Relaxed structures: TlIn

The amount of Cd in TlIn was varied, by putting it in place of one Tl atom in cells of 32, 16 and 8 atoms. In each cell the atoms and the lattice relaxed.

TlIn (R-3m), relaxed in r2SCAN (VASP):
{"group": "R-3m", "cell": {"a": 3.41, "c": 16.808}, "sites": [["In", "3a", 0, 0, 0], ["Tl", "3b", 0, 0, 0.5]]}

TlIn (R-3m), relaxed in PBE (VASP):
{"group": "R-3m", "cell": {"a": 3.463, "c": 16.95}, "sites": [["In", "3a", 0, 0, 0], ["Tl", "3b", 0, 0, 0.5]]}

TlIn (R-3m), relaxed in r2SCAN+D4 (VASP):
{"group": "R-3m", "cell": {"a": 3.392, "c": 16.705}, "sites": [["In", "3a", 0, 0, 0], ["Tl", "3b", 0, 0, 0.5]]}

TlIn (R-3m), relaxed in LDA (SIESTA):
{"group": "R-3m", "cell": {"a": 3.345, "c": 16.306}, "sites": [["In", "3a", 0, 0, 0], ["Tl", "3b", 0, 0, 0.5]]}

Cd substituting for Tl in TlIn (R-3m), 6.25% Cd, relaxed in r2SCAN (VASP):
{"group": "R-3m", "cell": {"a": 13.333, "c": 17.627}, "sites": [["Cd", "3b", 0, 0, 0.5], ["In", "3a", 0, 0, 0], ["In", "9e", 0, 0.5, 0], ["In", "18f", 0, 0.2498, 0], ["In", "18h", 0.0827, 0.1654, 0.6627], ["Tl", "9d", 0, 0.5, 0.5], ["Tl", "18g", 0, 0.2472, 0.5], ["Tl", "18h", 0.0835, 0.1669, 0.1694]]}

Cd substituting for Tl in TlIn (R-3m), 6.25% Cd, relaxed in PBE (VASP):
{"group": "R-3m", "cell": {"a": 13.808, "c": 17.017}, "sites": [["Cd", "3b", 0, 0, 0.5], ["In", "3a", 0, 0, 0], ["In", "9e", 0, 0.5, 0], ["In", "18f", 0, 0.252, 0], ["In", "18h", 0.0821, 0.1642, 0.6644], ["Tl", "9d", 0, 0.5, 0.5], ["Tl", "18g", 0, 0.2476, 0.5], ["Tl", "18h", 0.0837, 0.1675, 0.1678]]}

Cd substituting for Tl in TlIn (R-3m), 12.5% Cd, relaxed in r2SCAN (VASP):
{"group": "R-3m", "cell": {"a": 6.769, "c": 33.391}, "sites": [["Cd", "3b", 0, 0, 0.5], ["In", "6c", 0, 0, 0.2505], ["In", "18h", 0.0039, 0.502, 0.2481], ["Tl", "3a", 0, 0, 0], ["Tl", "9d", 0, 0.5, 0.5], ["Tl", "9e", 0, 0.5, 0]]}

Cd substituting for Tl in TlIn (R-3m), 12.5% Cd, relaxed in PBE (VASP):
{"group": "R-3m", "cell": {"a": 6.869, "c": 33.798}, "sites": [["Cd", "3a", 0, 0, 0], ["In", "6c", 0, 0, 0.2497], ["In", "18h", 0.0033, 0.5017, 0.7484], ["Tl", "3b", 0, 0, 0.5], ["Tl", "9d", 0, 0.5, 0.5], ["Tl", "9e", 0, 0.5, 0]]}

Cd substituting for Tl in TlIn (R-3m), 12.5% Cd, relaxed in LDA (SIESTA):
{"group": "R-3m", "cell": {"a": 6.621, "c": 32.547}, "sites": [["Cd", "3b", 0, 0, 0.5], ["In", "6c", 0, 0, 0.2505], ["In", "18h", 0.004, 0.502, 0.248], ["Tl", "3a", 0, 0, 0], ["Tl", "9d", 0, 0.5, 0.5], ["Tl", "9e", 0, 0.5, 0]]}

Cd substituting for Tl in TlIn (R-3m), 25% Cd, relaxed in r2SCAN (VASP):
{"group": "R-3m", "cell": {"a": 6.746, "c": 16.573}, "sites": [["Cd", "3a", 0, 0, 0], ["In", "3b", 0, 0, 0.5], ["In", "9d", 0, 0.5, 0.5], ["Tl", "9e", 0, 0.5, 0]]}

Cd substituting for Tl in TlIn (R-3m), 25% Cd, relaxed in PBE (VASP):
{"group": "R-3m", "cell": {"a": 6.849, "c": 16.783}, "sites": [["Cd", "3a", 0, 0, 0], ["In", "3b", 0, 0, 0.5], ["In", "9d", 0, 0.5, 0.5], ["Tl", "9e", 0, 0.5, 0]]}

Cd substituting for Tl in TlIn (R-3m), 25% Cd, relaxed in PBEsol (GPAW):
{"group": "R-3m", "cell": {"a": 6.64, "c": 16.228}, "sites": [["Cd", "3a", 0, 0, 0], ["In", "3b", 0, 0, 0.5], ["In", "9d", 0, 0.5, 0.5], ["Tl", "9e", 0, 0.5, 0]]}

Cd substituting for Tl in TlIn (R-3m), 25% Cd, relaxed in r2SCAN+D4 (VASP):
{"group": "R-3m", "cell": {"a": 6.709, "c": 16.478}, "sites": [["Cd", "3b", 0, 0, 0.5], ["In", "3a", 0, 0, 0], ["In", "9e", 0, 0.5, 0], ["Tl", "9d", 0, 0.5, 0.5]]}

Cd substituting for Tl in TlIn (R-3m), 25% Cd, relaxed in LDA (SIESTA):
{"group": "R-3m", "cell": {"a": 6.592, "c": 16.146}, "sites": [["Cd", "3a", 0, 0, 0], ["In", "3b", 0, 0, 0.5], ["In", "9d", 0, 0.5, 0.5], ["Tl", "9e", 0, 0.5, 0]]}
